Relaxed structures: WMoS2Se2

Biaxial strain was applied to WMoS2Se2 in the (0001) plane. Positive strain is tensile. Indices refer to the conventional cell of the ordered crystal (P-6m2). The atoms and the rest of the lattice relaxed, so that the only stress is the imposed one.

WMoS2Se2 (P-6m2), relaxed in rev-vdW-DF2 (Quantum ESPRESSO):
{"group": "P-6m2", "cell": {"a": 3.232, "c": 12.757}, "sites": [["Mo", "1e", "2/3", "1/3", 0], ["S", "2i", "2/3", "1/3", 0.3779], ["Se", "2h", "1/3", "2/3", 0.1332], ["W", "1d", "1/3", "2/3", 0.5]]}

WMoS2Se2 (P-6m2), -1.2% biaxial strain in the (0001) plane, relaxed in rev-vdW-DF2 (Quantum ESPRESSO):
{"group": "P-6m2", "cell": {"a": 3.193, "c": 12.822}, "sites": [["Mo", "1e", "2/3", "1/3", 0], ["S", "2i", "2/3", "1/3", 0.3775], ["Se", "2h", "1/3", "2/3", 0.1336], ["W", "1d", "1/3", "2/3", 0.5]]}

WMoS2Se2 (P-6m2), -2.4% biaxial strain in the (0001) plane, relaxed in rev-vdW-DF2 (Quantum ESPRESSO):
{"group": "P-6m2", "cell": {"a": 3.154, "c": 12.895}, "sites": [["Mo", "1e", "2/3", "1/3", 0], ["S", "2i", "2/3", "1/3", 0.3771], ["Se", "2h", "1/3", "2/3", 0.1341], ["W", "1d", "1/3", "2/3", 0.5]]}

WMoS2Se2 (P-6m2), -3.6% biaxial strain in the (0001) plane, relaxed in rev-vdW-DF2 (Quantum ESPRESSO):
{"group": "P-6m2", "cell": {"a": 3.116, "c": 12.967}, "sites": [["Mo", "1e", "2/3", "1/3", 0], ["S", "2i", "2/3", "1/3", 0.3767], ["Se", "2h", "1/3", "2/3", 0.1345], ["W", "1d", "1/3", "2/3", 0.5]]}

WMoS2Se2 (P-6m2), -3.6% biaxial strain in the (0001) plane, other dimensions held, relaxed in rev-vdW-DF2 (Quantum ESPRESSO):
{"group": "P-6m2", "cell": {"a": 3.116, "c": 12.756}, "sites": [["Mo", "1e", "2/3", "1/3", 0], ["S", "2i", "2/3", "1/3", 0.3748], ["Se", "2h", "1/3", "2/3", 0.1365], ["W", "1d", "1/3", "2/3", 0.5]]}
